Ti4Ir4Si3Ge (Pm)

Ti4Ir4Si3Ge was modelled from TiIrSi (Pnma) by replacing 25% of the Si by Ge in an ordered pattern.

Method
Structure relaxed by r2SCAN in our DFT code. Relaxed separately: the hybrid HSE06 (our DFT code) and the machine-learned potential SevenNet-l3i5.

Computing times, on virtual CPUs of a shared Intel Xeon server
Method | k-points | One run
r2SCAN (our DFT code) | 5×8×4 | 4.3 min on 2 CPUs
r2SCAN (VASP) | 5×8×4 | not given
r2SCAN+D3(BJ) (our DFT code) | 5×8×4 | 4.2 min on 1 CPU
HSE06 (our DFT code) | 5×8×4 | 3.2 min on 12 CPUs
SevenNet-l3i5 | n/a | under 1 s on 1 CPU
One run is the wall time to compute the 12-atom cell from scratch, at fixed geometry with those k-points, plus any analysis of its bands, orbitals and charges, which differs between methods.

HSE06 tends to make a metal's bands too wide and its moments too large, so a GGA is often nearer to measurement. The density of states is a broadened average over interpolated bands, and can be 20% or more from the value at the Fermi level itself.

Structure
data_Ti4Ir4Si3Ge
_symmetry_space_group_name_H-M 'Pm'
_symmetry_Int_Tables_number 6
_cell_length_a 6.27
_cell_length_b 3.87
_cell_length_c 7.248
_cell_angle_alpha 90
_cell_angle_beta 90.19
_cell_angle_gamma 90
loop_
_atom_site_label
_atom_site_fract_x
_atom_site_fract_y
_atom_site_fract_z
Ge1 0.7653 0.5 0.6238
Si1 0.2297 0 0.3754
Si2 0.7266 0 0.1229
Si3 0.2716 0.5 0.878
Ti1 0.5226 0.5 0.3185
Ti2 0.4726 0 0.6825
Ti3 0.9784 0 0.8193
Ti4 0.0236 0.5 0.1808
Ir1 0.6543 0.5 0.9471
Ir2 0.3424 0 0.0615
Ir3 0.8506 0 0.4284
Ir4 0.1623 0.5 0.5618

Properties
Method | Formation energy (eV/atom) | Volume per atom (Å³) | Density of states within 0.4 eV of E_F (states/eV per atom)
r2SCAN | −1.000 | 14.66 | 0.62
HSE06 | −1.079 | 14.53 | 0.41
SevenNet-l3i5 | −0.950 | 14.93 | n/a

It has no band gap in r2SCAN, and the states at the Fermi level are mainly Ti d and Ir d. It has none in HSE06 either.